Relaxed structures: Pt8Al

A uniaxial stress strained Pt8Al along [001]. Positive strain is tensile. The atoms and the rest of the lattice relaxed, so that the only stress is the imposed one.

Pt8Al (I4/mmm), relaxed in PBEsol (ABINIT):
{"group": "I4/mmm", "cell": {"a": 8.288, "c": 3.902}, "sites": [["Al", "2a", 0, 0, 0], ["Pt", "8h", 0.163, 0.163, 0.5], ["Pt", "8i", 0, 0.3292, 0]]}

Pt8Al (I4/mmm), relaxed in LDA (VASP):
{"group": "I4/mmm", "cell": {"a": 8.237, "c": 3.88}, "sites": [["Al", "2a", 0, 0, 0], ["Pt", "8h", 0.163, 0.163, 0.5], ["Pt", "8i", 0, 0.3292, 0]]}

Pt8Al (I4/mmm), relaxed in OFR2 (VASP):
{"group": "I4/mmm", "cell": {"a": 8.287, "c": 3.9}, "sites": [["Al", "2a", 0, 0, 0], ["Pt", "8h", 0.1627, 0.1627, 0.5], ["Pt", "8i", 0, 0.329, 0]]}

Pt8Al (I4/mmm), relaxed in vdW-DF-C09 (SIESTA):
{"group": "I4/mmm", "cell": {"a": 8.303, "c": 3.903}, "sites": [["Al", "2a", 0, 0, 0], ["Pt", "8h", 0.1631, 0.1631, 0.5], ["Pt", "8i", 0, 0.3294, 0]]}

Pt8Al (I4/mmm), -1% uniaxial strain along [001], relaxed in r2SCAN (VASP):
{"group": "I4/mmm", "cell": {"a": 8.358, "c": 3.875}, "sites": [["Al", "2a", 0, 0, 0], ["Pt", "8h", 0.1621, 0.1621, 0.5], ["Pt", "8i", 0, 0.3292, 0]]}

Pt8Al (I4/mmm), -1% uniaxial strain along [001], relaxed in PBEsol (ABINIT):
{"group": "I4/mmm", "cell": {"a": 8.323, "c": 3.863}, "sites": [["Al", "2a", 0, 0, 0], ["Pt", "8h", 0.1627, 0.1627, 0.5], ["Pt", "8i", 0, 0.3297, 0]]}

Pt8Al (I4/mmm), -1% uniaxial strain along [001], relaxed in LDA (VASP):
{"group": "I4/mmm", "cell": {"a": 8.271, "c": 3.841}, "sites": [["Al", "2a", 0, 0, 0], ["Pt", "8h", 0.1627, 0.1627, 0.5], ["Pt", "8i", 0, 0.3297, 0]]}

Pt8Al (I4/mmm), -1% uniaxial strain along [001], relaxed in OFR2 (VASP):
{"group": "I4/mmm", "cell": {"a": 8.321, "c": 3.861}, "sites": [["Al", "2a", 0, 0, 0], ["Pt", "8h", 0.1624, 0.1624, 0.5], ["Pt", "8i", 0, 0.3295, 0]]}

Pt8Al (I4/mmm), -1% uniaxial strain along [001], relaxed in vdW-DF-C09 (SIESTA):
{"group": "I4/mmm", "cell": {"a": 8.338, "c": 3.864}, "sites": [["Al", "2a", 0, 0, 0], ["Pt", "8h", 0.1629, 0.1629, 0.5], ["Pt", "8i", 0, 0.3298, 0]]}

Pt8Al (I4/mmm), -2% uniaxial strain along [001], relaxed in r2SCAN (VASP):
{"group": "I4/mmm", "cell": {"a": 8.395, "c": 3.836}, "sites": [["Al", "2a", 0, 0, 0], ["Pt", "8h", 0.1618, 0.1618, 0.5], ["Pt", "8i", 0, 0.3297, 0]]}

Pt8Al (I4/mmm), -2% uniaxial strain along [001], relaxed in PBEsol (ABINIT):
{"group": "I4/mmm", "cell": {"a": 8.359, "c": 3.824}, "sites": [["Al", "2a", 0, 0, 0], ["Pt", "8h", 0.1625, 0.1625, 0.5], ["Pt", "8i", 0, 0.3301, 0]]}

Pt8Al (I4/mmm), -2% uniaxial strain along [001], relaxed in LDA (VASP):
{"group": "I4/mmm", "cell": {"a": 8.308, "c": 3.802}, "sites": [["Al", "2a", 0, 0, 0], ["Pt", "8h", 0.1625, 0.1625, 0.5], ["Pt", "8i", 0, 0.3301, 0]]}

Pt8Al (I4/mmm), -2% uniaxial strain along [001], relaxed in OFR2 (VASP):
{"group": "I4/mmm", "cell": {"a": 8.358, "c": 3.822}, "sites": [["Al", "2a", 0, 0, 0], ["Pt", "8h", 0.1622, 0.1622, 0.5], ["Pt", "8i", 0, 0.3299, 0]]}

Pt8Al (I4/mmm), -2% uniaxial strain along [001], relaxed in vdW-DF-C09 (SIESTA):
{"group": "I4/mmm", "cell": {"a": 8.375, "c": 3.825}, "sites": [["Al", "2a", 0, 0, 0], ["Pt", "8h", 0.1627, 0.1627, 0.5], ["Pt", "8i", 0, 0.3303, 0]]}

Pt8Al (I4/mmm), -3% uniaxial strain along [001], relaxed in r2SCAN (VASP):
{"group": "I4/mmm", "cell": {"a": 8.434, "c": 3.797}, "sites": [["Al", "2a", 0, 0, 0], ["Pt", "8h", 0.1615, 0.1615, 0.5], ["Pt", "8i", 0, 0.3301, 0]]}

Pt8Al (I4/mmm), -3% uniaxial strain along [001], relaxed in PBEsol (ABINIT):
{"group": "I4/mmm", "cell": {"a": 8.397, "c": 3.785}, "sites": [["Al", "2a", 0, 0, 0], ["Pt", "8h", 0.1622, 0.1622, 0.5], ["Pt", "8i", 0, 0.3306, 0]]}

Pt8Al (I4/mmm), -3% uniaxial strain along [001], relaxed in LDA (VASP):
{"group": "I4/mmm", "cell": {"a": 8.345, "c": 3.764}, "sites": [["Al", "2a", 0, 0, 0], ["Pt", "8h", 0.1622, 0.1622, 0.5], ["Pt", "8i", 0, 0.3306, 0]]}

Pt8Al (I4/mmm), -3% uniaxial strain along [001], relaxed in OFR2 (VASP):
{"group": "I4/mmm", "cell": {"a": 8.397, "c": 3.783}, "sites": [["Al", "2a", 0, 0, 0], ["Pt", "8h", 0.1619, 0.1619, 0.5], ["Pt", "8i", 0, 0.3304, 0]]}

Pt8Al (I4/mmm), -3% uniaxial strain along [001], relaxed in vdW-DF-C09 (SIESTA):
{"group": "I4/mmm", "cell": {"a": 8.417, "c": 3.786}, "sites": [["Al", "2a", 0, 0, 0], ["Pt", "8h", 0.1624, 0.1624, 0.5], ["Pt", "8i", 0, 0.3308, 0]]}

Pt8Al (I4/mmm), -3% uniaxial strain along [001], other dimensions held, relaxed in r2SCAN (VASP):
{"group": "I4/mmm", "cell": {"a": 8.323, "c": 3.797}, "sites": [["Al", "2a", 0, 0, 0], ["Pt", "8h", 0.1619, 0.1619, 0.5], ["Pt", "8i", 0, 0.3297, 0]]}

Pt8Al (I4/mmm), -3% uniaxial strain along [001], other dimensions held, relaxed in PBEsol (ABINIT):
{"group": "I4/mmm", "cell": {"a": 8.288, "c": 3.785}, "sites": [["Al", "2a", 0, 0, 0], ["Pt", "8h", 0.1625, 0.1625, 0.5], ["Pt", "8i", 0, 0.3302, 0]]}

Pt8Al (I4/mmm), -3% uniaxial strain along [001], other dimensions held, relaxed in LDA (VASP):
{"group": "I4/mmm", "cell": {"a": 8.237, "c": 3.764}, "sites": [["Al", "2a", 0, 0, 0], ["Pt", "8h", 0.1624, 0.1624, 0.5], ["Pt", "8i", 0, 0.3301, 0]]}

Pt8Al (I4/mmm), -3% uniaxial strain along [001], other dimensions held, relaxed in OFR2 (VASP):
{"group": "I4/mmm", "cell": {"a": 8.287, "c": 3.783}, "sites": [["Al", "2a", 0, 0, 0], ["Pt", "8h", 0.1622, 0.1622, 0.5], ["Pt", "8i", 0, 0.33, 0]]}

Pt8Al (I4/mmm), -3% uniaxial strain along [001], other dimensions held, relaxed in vdW-DF-C09 (SIESTA):
{"group": "I4/mmm", "cell": {"a": 8.303, "c": 3.786}, "sites": [["Al", "2a", 0, 0, 0], ["Pt", "8h", 0.1626, 0.1626, 0.5], ["Pt", "8i", 0, 0.3303, 0]]}
